Relaxed structures: CoNiSi4

One point defect at a time was put into strained CoNiSi4: Co vacancy; Ni vacancy. The perfect cell has 24 atoms. Its lattice was held, and the atoms relaxed.

CoNiSi4 (P4/mmm), under -2% of biaxial strain in the (001) plane, relaxed in PBEsol (VASP):
{"group": "P4/mmm", "cell": {"a": 3.693, "c": 5.477}, "sites": [["Co", "1d", 0.5, 0.5, 0.5], ["Ni", "1a", 0, 0, 0], ["Si", "4i", 0, 0.5, 0.2547]]}

A neutral Co vacancy in CoNiSi4 (P4/mmm), under -2% of biaxial strain in the (001) plane, 24-atom cell, relaxed in PBEsol (VASP):
{"group": "I4/mmm", "cell": {"a": 7.385, "c": 10.954}, "sites": [["Co", "2b", 0, 0, 0.5], ["Co", "4c", 0, 0.5, 0], ["Ni", "8f", 0.25, 0.25, 0.25], ["Si", "16n", 0, 0.244, 0.1203], ["Si", "16n", 0, 0.2489, 0.3774]]}

A neutral Ni vacancy in CoNiSi4 (P4/mmm), under -2% of biaxial strain in the (001) plane, 24-atom cell, relaxed in PBEsol (VASP):
{"group": "I4/mmm", "cell": {"a": 7.385, "c": 10.954}, "sites": [["Co", "8f", 0.25, 0.25, 0.25], ["Ni", "2b", 0, 0, 0.5], ["Ni", "4c", 0, 0.5, 0], ["Si", "16n", 0, 0.2439, 0.1233], ["Si", "16n", 0, 0.2498, 0.3724]]}
